Relaxed structures: V2O3

In V2O3, every V atom was replaced by Al, Ti or Y. Each began in the structure of V2O3, and the atoms and the lattice relaxed within its symmetry.

V2O3 (R-3m), unstable to distortion according to a learned potential, relaxed in PBE (Quantum ESPRESSO):
{"group": "R-3m", "cell": {"a": 6.05, "c": 8.938}, "sites": [["O", "9d", 0, 0.5, 0.5], ["V", "6c", 0, 0, 0.132]]}

Al2O3 (R-3m), relaxed in PBE (Quantum ESPRESSO) (doubtful):
{"group": "R-3m", "cell": {"a": 5.85, "c": 12.493}, "sites": [["Al", "6c", 0, 0, 0.1691], ["O", "9d", 0, 0.5, 0.5]]}

Ti2O3 (R-3m), relaxed in PBE (Quantum ESPRESSO):
{"group": "R-3m", "cell": {"a": 6.201, "c": 10.607}, "sites": [["O", "9d", 0, 0.5, 0.5], ["Ti", "6c", 0, 0, 0.136]]}

Y2O3 (R-3m), unstable to distortion according to a learned potential, relaxed in PBE (Quantum ESPRESSO):
{"group": "R-3m", "cell": {"a": 6.762, "c": 9.993}, "sites": [["O", "9d", 0, 0.5, 0.5], ["Y", "6c", 0, 0, 0.231]]}

Al2O3 (R-3m), held on the lattice of V2O3, relaxed in PBE (Quantum ESPRESSO):
{"group": "R-3m", "cell": {"a": 6.05, "c": 8.937}, "sites": [["Al", "6c", 0, 0, 0.1761], ["O", "9d", 0, 0.5, 0.5]]}
